Relaxed structures: Na2PdC2

Films of Na2PdC2 with (11-20) faces were cut to different thicknesses. Each has the bulk's composition, and bare surfaces. The in-plane lattice was held at the bulk's, and all atoms relaxed.

Na2PdC2 (P-3m1), relaxed in r2SCAN (VASP):
{"group": "P-3m1", "cell": {"a": 4.432, "c": 5.244}, "sites": [["C", "2c", 0, 0, 0.3797], ["Na", "2d", "1/3", "2/3", 0.283], ["Pd", "1a", 0, 0, 0]]}

The (11-20) surface of Na2PdC2 (P-3m1), 4.5 Å film, relaxed in r2SCAN (VASP):
10
Lattice="5.2437 0 0 0 7.6766 0 0 0 15.2294" pbc="T T F"
Na 3.683 1.54 6.445
Na 1.561 6.136 6.445
Pd 0 3.838 6.898
C 1.992 3.798 6.89
C 3.252 3.878 6.89
Pd 0 0 8.331
C 3.252 0.04 8.34
C 1.992 7.637 8.34
Na 1.561 2.298 8.785
Na 3.683 5.379 8.785

The (11-20) surface of Na2PdC2 (P-3m1), 4.5 Å film, relaxed in PBEsol (VASP):
10
Lattice="5.2109 0 0 0 7.7232 0 0 0 15.2294" pbc="T T F"
Na 3.642 1.568 6.42
Na 1.569 6.155 6.42
C 1.972 3.827 6.935
Pd 0 3.862 6.946
C 3.239 3.896 6.935
Pd 0 0 8.283
C 3.239 0.034 8.294
C 1.972 7.689 8.294
Na 1.569 2.294 8.81
Na 3.642 5.429 8.81

The (11-20) surface of Na2PdC2 (P-3m1), 6.7 Å film, relaxed in r2SCAN (VASP):
15
Lattice="5.2437 0 0 0 7.6766 0 0 0 17.4589" pbc="T T F"
Pd 0 3.838 6.433
C 1.994 3.763 6.475
C 3.249 3.913 6.475
Na 3.623 1.533 6.709
Na 1.62 6.144 6.709
Pd 0 0 8.729
C 1.991 0.038 8.729
Na 1.283 2.706 8.729
Na 3.96 4.97 8.729
C 3.253 7.638 8.729
Na 3.623 1.533 10.75
Na 1.62 6.144 10.75
Pd 0 3.838 11.026
C 1.994 3.763 10.984
C 3.249 3.913 10.984

The (11-20) surface of Na2PdC2 (P-3m1), 6.7 Å film, relaxed in PBEsol (VASP):
15
Lattice="5.2109 0 0 0 7.7232 0 0 0 17.4589" pbc="T T F"
Pd 0 3.862 6.42
C 1.973 3.794 6.462
C 3.237 3.929 6.462
Na 3.596 1.543 6.711
Na 1.615 6.18 6.711
Pd 0 0 8.729
C 1.97 0.037 8.729
Na 1.262 2.737 8.729
Na 3.949 4.986 8.729
C 3.241 7.686 8.729
Na 3.596 1.543 10.748
Na 1.615 6.18 10.748
C 1.973 3.794 10.997
Pd 0 3.862 11.039
C 3.237 3.929 10.997

The (11-20) surface of Na2PdC2 (P-3m1), 8.9 Å film, relaxed in r2SCAN (VASP):
20
Lattice="5.2437 0 0 0 7.6766 0 0 0 19.6883" pbc="T T F"
Na 3.588 1.537 6.621
Pd 0 3.838 6.618
C 1.995 3.763 6.641
C 3.249 3.914 6.641
Na 1.656 6.14 6.621
Pd 0 0 8.541
C 1.991 0.027 8.571
C 3.253 7.65 8.571
Na 1.379 2.624 8.843
Na 3.864 5.053 8.843
Na 3.864 1.214 10.846
Na 1.379 6.462 10.846
Pd 0 3.838 11.148
C 3.253 3.811 11.117
C 1.991 3.865 11.117
C 3.249 0.075 13.047
C 1.995 7.601 13.047
Pd 0 0 13.07
Na 1.656 2.301 13.067
Na 3.588 5.375 13.067

The (11-20) surface of Na2PdC2 (P-3m1), 8.9 Å film, relaxed in PBEsol (VASP):
20
Lattice="5.2109 0 0 0 7.7232 0 0 0 19.6883" pbc="T T F"
Na 3.548 1.55 6.604
C 1.974 3.792 6.629
Pd 0 3.862 6.605
C 3.237 3.931 6.629
Na 1.663 6.173 6.604
Pd 0 0 8.521
C 1.971 0.026 8.551
C 3.24 7.698 8.551
Na 1.354 2.64 8.839
Na 3.856 5.084 8.839
Na 3.856 1.222 10.849
Na 1.354 6.501 10.849
C 3.24 3.836 11.137
C 1.971 3.887 11.137
Pd 0 3.862 11.168
Pd 0 0 13.084
C 3.237 0.069 13.06
Na 1.663 2.312 13.084
Na 3.548 5.412 13.084
C 1.974 7.654 13.06
